Relaxed structures: LuVO4

In LuVO4, one Lu atom in 6 was replaced by Ti, Sr or Y. All runs used one cell of 36 atoms, in which the atoms and the lattice relaxed.

LuVO4 (I41/amd), relaxed in r2SCAN:
{"group": "I4_1/amd", "origin": 2, "cell": {"a": 7.016, "c": 6.215}, "sites": [["Lu", "4b", 0, 0.25, 0.375], ["O", "16h", 0, 0.0631, 0.6996], ["V", "4a", 0, 0.25, 0.875]]}

LuVO4 (I41/amd), relaxed in r2SCAN+rVV10:
{"group": "I4_1/amd", "origin": 2, "cell": {"a": 6.99, "c": 6.202}, "sites": [["Lu", "4a", 0, 0.25, 0.875], ["O", "16h", 0, 0.0626, 0.1994], ["V", "4b", 0, 0.25, 0.375]]}

Ti substituting for Lu in LuVO4 (I41/amd), 1 in 6, spin-polarized, relaxed in r2SCAN:
{"group": "I-4m2", "cell": {"a": 6.969, "c": 18.506}, "sites": [["Lu", "2b", 0, 0, 0.5], ["Lu", "4e", 0, 0, 0.1685], ["Lu", "4f", 0, 0.5, 0.0823], ["O", "8i", 0, 0.1868, 0.0591], ["O", "8i", 0, 0.1877, 0.3927], ["O", "8i", 0, 0.1935, 0.7237], ["O", "8i", 0, 0.3124, 0.1913], ["O", "8i", 0, 0.3135, 0.5278], ["O", "8i", 0, 0.3173, 0.8511], ["Ti", "2d", 0, 0.5, 0.75], ["V", "2a", 0, 0, 0], ["V", "2c", 0, 0.5, 0.25], ["V", "4e", 0, 0, 0.3333], ["V", "4f", 0, 0.5, 0.5874]]}

Ti substituting for Lu in LuVO4 (I41/amd), 1 in 6, spin-polarized, relaxed in PBEsol:
{"group": "I-4m2", "cell": {"a": 6.95, "c": 18.385}, "sites": [["Lu", "2b", 0, 0, 0.5], ["Lu", "4e", 0, 0, 0.1684], ["Lu", "4f", 0, 0.5, 0.0821], ["O", "8i", 0, 0.1872, 0.0595], ["O", "8i", 0, 0.1883, 0.393], ["O", "8i", 0, 0.1959, 0.7239], ["O", "8i", 0, 0.3117, 0.191], ["O", "8i", 0, 0.313, 0.5278], ["O", "8i", 0, 0.3177, 0.8496], ["Ti", "2d", 0, 0.5, 0.75], ["V", "2a", 0, 0, 0], ["V", "2c", 0, 0.5, 0.25], ["V", "4e", 0, 0, 0.3331], ["V", "4f", 0, 0.5, 0.5879]]}

Ti substituting for Lu in LuVO4 (I41/amd), 1 in 6, spin-polarized, relaxed in r2SCAN+rVV10:
{"group": "I-4m2", "cell": {"a": 6.942, "c": 18.474}, "sites": [["Lu", "2b", 0, 0, 0.5], ["Lu", "4e", 0, 0, 0.1683], ["Lu", "4f", 0, 0.5, 0.0823], ["O", "8i", 0, 0.1872, 0.0592], ["O", "8i", 0, 0.1881, 0.3927], ["O", "8i", 0, 0.1945, 0.7238], ["O", "8i", 0, 0.3119, 0.1912], ["O", "8i", 0, 0.313, 0.5277], ["O", "8i", 0, 0.3168, 0.8512], ["Ti", "2d", 0, 0.5, 0.75], ["V", "2a", 0, 0, 0], ["V", "2c", 0, 0.5, 0.25], ["V", "4e", 0, 0, 0.3331], ["V", "4f", 0, 0.5, 0.5873]]}

Sr substituting for Lu in LuVO4 (I41/amd), 1 in 6, spin-polarized, relaxed in r2SCAN:
{"group": "I-4m2", "cell": {"a": 7.092, "c": 18.803}, "sites": [["Lu", "2b", 0, 0, 0.5], ["Lu", "4e", 0, 0, 0.167], ["Lu", "4f", 0, 0.5, 0.0847], ["O", "8i", 0, 0.175, 0.7264], ["O", "8i", 0, 0.1866, 0.0578], ["O", "8i", 0, 0.1871, 0.3923], ["O", "8i", 0, 0.3066, 0.8669], ["O", "8i", 0, 0.3133, 0.5218], ["O", "8i", 0, 0.3147, 0.1916], ["Sr", "2d", 0, 0.5, 0.75], ["V", "2a", 0, 0, 0], ["V", "2c", 0, 0.5, 0.25], ["V", "4e", 0, 0, 0.3341], ["V", "4f", 0, 0.5, 0.5793]]}

Sr substituting for Lu in LuVO4 (I41/amd), 1 in 6, spin-polarized, relaxed in PBEsol:
{"group": "I-4m2", "cell": {"a": 7.08, "c": 18.68}, "sites": [["Lu", "2b", 0, 0, 0.5], ["Lu", "4e", 0, 0, 0.1668], ["Lu", "4f", 0, 0.5, 0.0846], ["O", "8i", 0, 0.1757, 0.727], ["O", "8i", 0, 0.1872, 0.058], ["O", "8i", 0, 0.1877, 0.3923], ["O", "8i", 0, 0.3062, 0.8668], ["O", "8i", 0, 0.3126, 0.5215], ["O", "8i", 0, 0.3142, 0.1914], ["Sr", "2d", 0, 0.5, 0.75], ["V", "2a", 0, 0, 0], ["V", "2c", 0, 0.5, 0.25], ["V", "4e", 0, 0, 0.3338], ["V", "4f", 0, 0.5, 0.5792]]}

Sr substituting for Lu in LuVO4 (I41/amd), 1 in 6, spin-polarized, relaxed in r2SCAN+rVV10:
{"group": "I-4m2", "cell": {"a": 7.064, "c": 18.763}, "sites": [["Lu", "2b", 0, 0, 0.5], ["Lu", "4e", 0, 0, 0.1671], ["Lu", "4f", 0, 0.5, 0.0847], ["O", "8i", 0, 0.1754, 0.7264], ["O", "8i", 0, 0.1872, 0.0578], ["O", "8i", 0, 0.1876, 0.3924], ["O", "8i", 0, 0.306, 0.8668], ["O", "8i", 0, 0.3128, 0.5219], ["O", "8i", 0, 0.3142, 0.1915], ["Sr", "2d", 0, 0.5, 0.75], ["V", "2a", 0, 0, 0], ["V", "2c", 0, 0.5, 0.25], ["V", "4e", 0, 0, 0.3342], ["V", "4f", 0, 0.5, 0.5794]]}

Y substituting for Lu in LuVO4 (I41/amd), 1 in 6, relaxed in r2SCAN:
{"group": "I-4m2", "cell": {"a": 7.035, "c": 18.679}, "sites": [["Lu", "2b", 0, 0, 0.5], ["Lu", "4e", 0, 0, 0.1664], ["Lu", "4f", 0, 0.5, 0.0836], ["O", "8i", 0, 0.1842, 0.7255], ["O", "8i", 0, 0.1867, 0.0584], ["O", "8i", 0, 0.1867, 0.3918], ["O", "8i", 0, 0.3126, 0.8597], ["O", "8i", 0, 0.3131, 0.5241], ["O", "8i", 0, 0.3134, 0.1916], ["V", "2a", 0, 0, 0], ["V", "2c", 0, 0.5, 0.25], ["V", "4e", 0, 0, 0.3335], ["V", "4f", 0, 0.5, 0.5822], ["Y", "2d", 0, 0.5, 0.75]]}

Y substituting for Lu in LuVO4 (I41/amd), 1 in 6, relaxed in PBEsol:
{"group": "I-4m2", "cell": {"a": 7.024, "c": 18.559}, "sites": [["Lu", "2b", 0, 0, 0.5], ["Lu", "4e", 0, 0, 0.1664], ["Lu", "4f", 0, 0.5, 0.0837], ["O", "8i", 0, 0.1848, 0.7259], ["O", "8i", 0, 0.1872, 0.0587], ["O", "8i", 0, 0.1872, 0.3921], ["O", "8i", 0, 0.3123, 0.8593], ["O", "8i", 0, 0.3126, 0.5239], ["O", "8i", 0, 0.3129, 0.1913], ["V", "2a", 0, 0, 0], ["V", "2c", 0, 0.5, 0.25], ["V", "4e", 0, 0, 0.3335], ["V", "4f", 0, 0.5, 0.5823], ["Y", "2d", 0, 0.5, 0.75]]}

Y substituting for Lu in LuVO4 (I41/amd), 1 in 6, relaxed in r2SCAN+rVV10:
{"group": "I-4m2", "cell": {"a": 7.009, "c": 18.642}, "sites": [["Lu", "2b", 0, 0, 0.5], ["Lu", "4e", 0, 0, 0.1664], ["Lu", "4f", 0, 0.5, 0.0837], ["O", "8i", 0, 0.1846, 0.7256], ["O", "8i", 0, 0.1872, 0.0584], ["O", "8i", 0, 0.1872, 0.3919], ["O", "8i", 0, 0.3121, 0.8597], ["O", "8i", 0, 0.3126, 0.5241], ["O", "8i", 0, 0.3129, 0.1915], ["V", "2a", 0, 0, 0], ["V", "2c", 0, 0.5, 0.25], ["V", "4e", 0, 0, 0.3335], ["V", "4f", 0, 0.5, 0.5822], ["Y", "2d", 0, 0.5, 0.75]]}
